Relaxed structures: MgZn3S3Se

Films of MgZn3S3Se with (11-20) faces were cut to different thicknesses. Each has the bulk's composition, and bare surfaces. Indices refer to the conventional cell of the ordered crystal (P3m1). The in-plane lattice was held at the bulk's, and all atoms relaxed.

MgZn3S3Se (P3m1), relaxed in HSE06 (VASP):
{"group": "P3m1", "cell": {"a": 3.925, "c": 12.84}, "sites": [["Mg", "1a", 0, 0, 0.7473], ["S", "1a", 0, 0, 0.9387], ["S", "1b", "1/3", "2/3", 0.6817], ["S", "1c", "2/3", "1/3", 0.441], ["Se", "1b", "1/3", "2/3", 0.1885], ["Zn", "1b", "1/3", "2/3", 0.4984], ["Zn", "1b", "1/3", "2/3", 0.9964], ["Zn", "1c", "2/3", "1/3", 0.258]]}

The (11-20) surface of MgZn3S3Se (P3m1), 3.9 Å film, relaxed in HSE06 (VASP):
16
Lattice="12.8409 0 0 0 6.7984 0 0 0 14.9428" pbc="T T F"
Se 10.515 3.441 6.197
S 4.201 3.306 6.3
S 7.351 1.195 6.487
S 0.91 5.689 6.487
Zn 6.314 3.126 7.085
Zn 12.712 3.749 7.075
Zn 9.474 1.535 7.21
Mg 3.096 5.151 7.258
Mg 3.096 1.752 7.684
Zn 9.474 4.934 7.733
Zn 12.712 0.35 7.868
Zn 6.314 6.525 7.858
S 0.91 2.29 8.455
S 7.351 4.594 8.455
S 4.201 6.706 8.643
Se 10.515 0.042 8.746

The (11-20) surface of MgZn3S3Se (P3m1), 3.9 Å film, relaxed in PBEsol (GPAW):
16
Lattice="12.7393 0 0 0 6.7274 0 0 0 14.9428" pbc="T T F"
Se 10.433 3.431 6.183
S 4.18 3.23 6.264
S 7.304 1.184 6.495
S 0.93 5.699 6.518
Zn 6.255 3.09 7.099
Zn 12.6 3.773 7.066
Zn 9.402 1.547 7.228
Mg 3.038 4.956 7.405
Mg 3.038 1.592 7.538
Zn 9.402 4.911 7.714
Zn 6.255 6.453 7.844
Zn 12.6 0.409 7.877
S 0.93 2.335 8.425
S 7.304 4.548 8.448
S 4.18 6.594 8.679
Se 10.433 0.068 8.76

The (11-20) surface of MgZn3S3Se (P3m1), 3.9 Å film, relaxed in r2SCAN (VASP):
16
Lattice="12.7841 0 0 0 6.7606 0 0 0 14.9428" pbc="T T F"
Se 10.465 3.43 6.192
S 4.192 3.28 6.29
S 7.323 1.174 6.492
S 0.901 5.68 6.496
Zn 6.292 3.1 7.077
Zn 12.645 3.749 7.073
Zn 9.437 1.529 7.206
Mg 3.078 5.101 7.282
Mg 3.078 1.721 7.661
Zn 9.437 4.909 7.737
Zn 12.645 0.368 7.87
Zn 6.292 6.48 7.866
S 0.901 2.3 8.446
S 7.323 4.554 8.45
S 4.192 6.661 8.653
Se 10.465 0.049 8.75

The (11-20) surface of MgZn3S3Se (P3m1), 5.8 Å film, relaxed in HSE06 (VASP):
24
Lattice="12.8409 0 0 0 6.7984 0 0 0 16.8857" pbc="T T F"
S 4.095 3.259 6.347
Se 10.401 3.553 6.258
S 0.842 5.742 6.443
S 7.261 1.053 6.452
Mg 3.168 5.388 6.741
Zn 9.451 1.463 6.844
Zn 6.275 3.058 6.866
Zn 12.697 3.74 6.867
S 0.825 2.309 8.443
Mg 3.306 2.27 8.443
S 7.254 4.488 8.443
Zn 9.638 4.455 8.443
Zn 0.196 6.791 8.443
S 4.175 6.768 8.443
Zn 6.584 6.795 8.443
Se 10.521 6.791 8.443
Zn 9.451 1.463 10.042
Zn 6.275 3.058 10.019
Zn 12.697 3.74 10.019
Mg 3.168 5.388 10.144
S 7.261 1.053 10.434
S 0.842 5.742 10.442
S 4.095 3.259 10.538
Se 10.401 3.553 10.628

The (11-20) surface of MgZn3S3Se (P3m1), 5.8 Å film, relaxed in PBEsol (GPAW):
24
Lattice="12.7393 0 0 0 6.7274 0 0 0 16.8857" pbc="T T F"
S 4.078 3.193 6.328
Se 10.311 3.532 6.266
S 0.81 5.693 6.447
S 7.21 1.041 6.465
Mg 3.143 5.324 6.741
Zn 9.372 1.47 6.898
Zn 6.226 3.02 6.917
Zn 12.578 3.713 6.917
Zn 6.543 0.011 8.443
Mg 3.292 2.246 8.443
S 0.808 2.272 8.443
Zn 9.567 4.394 8.443
S 7.209 4.46 8.443
Zn 0.194 6.708 8.443
S 4.172 6.685 8.443
Se 10.446 6.708 8.443
Zn 9.372 1.47 9.987
Zn 6.226 3.02 9.968
Zn 12.578 3.713 9.968
Mg 3.143 5.324 10.145
S 7.21 1.041 10.42
S 0.81 5.693 10.439
S 4.078 3.193 10.558
Se 10.311 3.532 10.62

The (11-20) surface of MgZn3S3Se (P3m1), 5.8 Å film, relaxed in r2SCAN (VASP):
24
Lattice="12.7841 0 0 0 6.7606 0 0 0 16.8857" pbc="T T F"
S 4.088 3.232 6.346
Se 10.354 3.537 6.263
S 0.829 5.716 6.449
S 7.23 1.041 6.458
Mg 3.159 5.363 6.732
Zn 9.403 1.465 6.864
Zn 6.249 3.03 6.893
Zn 12.633 3.728 6.892
S 0.816 2.292 8.443
Mg 3.295 2.254 8.443
Zn 9.595 4.429 8.443
S 7.226 4.465 8.443
S 4.169 6.724 8.443
Zn 0.19 6.75 8.443
Zn 6.561 6.758 8.443
Se 10.473 6.753 8.443
Zn 9.403 1.465 10.021
Zn 6.249 3.03 9.993
Zn 12.633 3.728 9.994
Mg 3.159 5.363 10.154
S 7.23 1.041 10.427
S 0.829 5.716 10.436
S 4.088 3.232 10.54
Se 10.354 3.537 10.623

The (11-20) surface of MgZn3S3Se (P3m1), 7.8 Å film, relaxed in HSE06 (VASP):
32
Lattice="12.8409 0 0 0 6.7984 0 0 0 18.8285" pbc="T T F"
Se 10.423 3.506 6.166
S 4.103 3.288 6.268
S 0.817 5.696 6.45
S 7.247 1.108 6.482
Zn 9.426 1.5 6.947
Zn 6.245 3.098 6.929
Mg 3.127 5.349 6.855
Zn 12.664 3.713 6.956
Zn 9.608 4.51 8.235
Zn 0.122 0.012 8.344
Mg 3.295 2.235 8.277
S 7.249 4.526 8.442
Zn 6.524 6.797 8.379
Se 10.479 0.008 8.508
S 0.835 2.283 8.462
S 4.142 6.758 8.507
S 4.142 3.359 10.322
Se 10.479 3.407 10.32
S 7.249 1.127 10.386
Zn 6.524 3.397 10.449
S 0.835 5.682 10.366
Zn 0.122 3.411 10.484
Zn 9.608 1.111 10.593
Mg 3.295 5.634 10.551
Zn 12.664 0.314 11.873
Zn 9.426 4.899 11.882
Zn 6.245 6.497 11.899
Mg 3.127 1.95 11.974
S 7.247 4.507 12.347
S 0.817 2.297 12.379
S 4.103 6.688 12.561
Se 10.423 0.106 12.662

The (11-20) surface of MgZn3S3Se (P3m1), 7.8 Å film, relaxed in PBEsol (GPAW):
32
Lattice="12.7393 0 0 0 6.7274 0 0 0 18.8285" pbc="T T F"
S 4.088 3.232 6.241
Se 10.332 3.481 6.181
S 7.195 1.095 6.515
S 0.784 5.653 6.469
Mg 3.099 5.283 6.872
Zn 9.347 1.509 7.008
Zn 6.19 3.061 6.977
Zn 12.541 3.692 7.007
Mg 3.277 2.205 8.266
Zn 9.534 4.449 8.251
Zn 0.118 0.008 8.37
Zn 6.488 0.006 8.404
S 7.201 4.487 8.45
Se 10.398 0 8.523
S 0.816 2.257 8.472
S 4.138 6.676 8.525
S 4.138 3.312 10.303
Se 10.398 3.363 10.305
S 7.201 1.123 10.379
Zn 6.488 3.369 10.425
S 0.816 5.62 10.357
Zn 0.118 3.372 10.459
Zn 9.534 1.085 10.578
Mg 3.277 5.569 10.562
Zn 12.541 0.328 11.822
Zn 9.347 4.872 11.82
Zn 6.19 6.425 11.851
Mg 3.099 1.919 11.956
S 7.195 4.459 12.314
S 0.784 2.29 12.36
Se 10.332 0.117 12.648
S 4.088 6.596 12.588

The (11-20) surface of MgZn3S3Se (P3m1), 7.8 Å film, relaxed in r2SCAN (VASP):
32
Lattice="12.7841 0 0 0 6.7606 0 0 0 18.8285" pbc="T T F"
Se 10.368 3.492 6.181
S 4.099 3.265 6.268
S 7.218 1.095 6.498
S 0.8 5.671 6.464
Mg 3.116 5.328 6.84
Zn 9.378 1.503 6.978
Zn 6.218 3.069 6.96
Zn 12.591 3.702 6.982
Mg 3.285 2.226 8.281
Zn 9.567 4.479 8.255
Zn 0.123 0.01 8.358
S 7.221 4.498 8.45
Zn 6.501 6.754 8.387
Se 10.436 0.005 8.508
S 0.826 2.271 8.463
S 4.134 6.718 8.504
S 4.134 3.337 10.324
Se 10.436 3.386 10.32
S 7.221 1.118 10.379
Zn 6.501 3.374 10.441
S 0.826 5.651 10.366
Zn 0.123 3.391 10.47
Mg 3.285 5.606 10.547
Zn 9.567 1.099 10.574
Zn 12.591 0.322 11.847
Zn 9.378 4.884 11.851
Zn 6.218 6.449 11.869
Mg 3.116 1.947 11.988
S 7.218 4.475 12.33
S 0.8 2.291 12.365
Se 10.368 0.112 12.647
S 4.099 6.646 12.561

The (11-20) surface of MgZn3S3Se (P3m1), 9.7 Å film, relaxed in HSE06 (VASP):
40
Lattice="12.8409 0 0 0 6.7984 0 0 0 20.7714" pbc="T T F"
Se 10.395 3.534 6.194
S 4.084 3.276 6.29
S 7.227 1.102 6.473
S 0.799 5.701 6.461
Mg 3.116 5.36 6.777
Zn 9.41 1.5 6.88
Zn 6.233 3.091 6.928
Zn 12.647 3.716 6.947
Mg 3.284 2.26 8.333
Zn 9.59 4.498 8.302
Zn 6.519 0.006 8.397
S 0.82 2.274 8.449
S 7.23 4.528 8.448
Zn 0.128 6.792 8.395
S 4.143 6.782 8.401
Se 10.484 6.791 8.404
S 7.235 1.116 10.386
Zn 9.598 1.12 10.386
Zn 0.084 3.417 10.386
S 4.115 3.352 10.386
Zn 6.488 3.379 10.386
Se 10.445 3.431 10.386
S 0.847 5.678 10.386
Mg 3.315 5.655 10.386
S 0.82 2.274 12.322
S 7.23 4.528 12.323
Zn 6.519 0.006 12.375
Mg 3.284 2.26 12.439
Zn 0.128 6.792 12.376
S 4.143 6.782 12.37
Se 10.484 6.791 12.367
Zn 9.59 4.498 12.469
Zn 6.233 3.091 13.844
Zn 12.647 3.716 13.824
Zn 9.41 1.5 13.891
Mg 3.116 5.36 13.995
S 7.227 1.102 14.298
S 0.799 5.701 14.31
S 4.084 3.276 14.481
Se 10.395 3.534 14.577

The (11-20) surface of MgZn3S3Se (P3m1), 9.7 Å film, relaxed in PBEsol (GPAW):
40
Lattice="12.7393 0 0 0 6.7274 0 0 0 20.7714" pbc="T T F"
Se 10.306 3.511 6.215
S 4.07 3.217 6.27
S 7.178 1.088 6.509
S 0.763 5.658 6.483
Mg 3.089 5.297 6.78
Zn 9.332 1.507 6.949
Zn 6.179 3.051 6.987
Zn 12.525 3.694 7.01
Mg 3.262 2.237 8.331
Zn 9.514 4.44 8.317
Zn 6.484 0.009 8.419
Zn 0.121 6.72 8.418
S 4.14 6.702 8.404
Se 10.403 6.713 8.426
S 0.798 2.249 8.471
S 7.18 4.484 8.471
S 7.185 1.102 10.386
Zn 9.521 1.106 10.386
S 4.105 3.304 10.386
Zn 6.446 3.34 10.386
Zn 0.073 3.386 10.386
Se 10.359 3.396 10.386
S 0.825 5.621 10.386
Mg 3.294 5.597 10.386
S 0.798 2.249 12.3
S 7.18 4.484 12.3
Se 10.403 6.713 12.345
Zn 6.484 0.009 12.352
Mg 3.262 2.237 12.44
Zn 0.121 6.72 12.353
S 4.14 6.702 12.368
Zn 9.514 4.44 12.454
Zn 9.332 1.507 13.823
Zn 6.179 3.051 13.785
Zn 12.525 3.694 13.762
Mg 3.089 5.297 13.991
S 7.178 1.088 14.263
S 0.763 5.658 14.288
S 4.07 3.217 14.501
Se 10.306 3.511 14.557

The (11-20) surface of MgZn3S3Se (P3m1), 9.7 Å film, relaxed in r2SCAN (VASP):
40
Lattice="12.7841 0 0 0 6.7606 0 0 0 20.7714" pbc="T T F"
Se 10.345 3.514 6.197
S 4.073 3.257 6.284
S 7.198 1.093 6.486
S 0.783 5.675 6.473
Mg 3.107 5.344 6.762
Zn 9.369 1.494 6.893
Zn 6.2 3.069 6.946
Zn 12.58 3.701 6.964
Mg 3.269 2.25 8.331
Zn 9.552 4.464 8.306
Zn 6.504 0.007 8.404
S 4.139 6.743 8.4
Se 10.436 6.749 8.406
Zn 0.123 6.752 8.405
S 0.807 2.262 8.454
S 7.202 4.5 8.454
S 7.207 1.108 10.386
Zn 9.559 1.104 10.386
S 4.1 3.33 10.386
Zn 0.075 3.396 10.386
Zn 6.456 3.361 10.386
Se 10.396 3.408 10.386
S 0.837 5.647 10.386
Mg 3.304 5.63 10.386
S 0.807 2.262 12.318
S 7.202 4.5 12.318
Zn 6.504 0.007 12.367
Mg 3.269 2.25 12.441
S 4.139 6.743 12.371
Se 10.436 6.749 12.365
Zn 0.123 6.752 12.367
Zn 9.552 4.464 12.465
Zn 6.2 3.069 13.825
Zn 12.58 3.701 13.808
Zn 9.369 1.494 13.878
Mg 3.107 5.344 14.009
S 7.198 1.093 14.286
S 0.783 5.675 14.299
S 4.073 3.257 14.487
Se 10.345 3.514 14.575
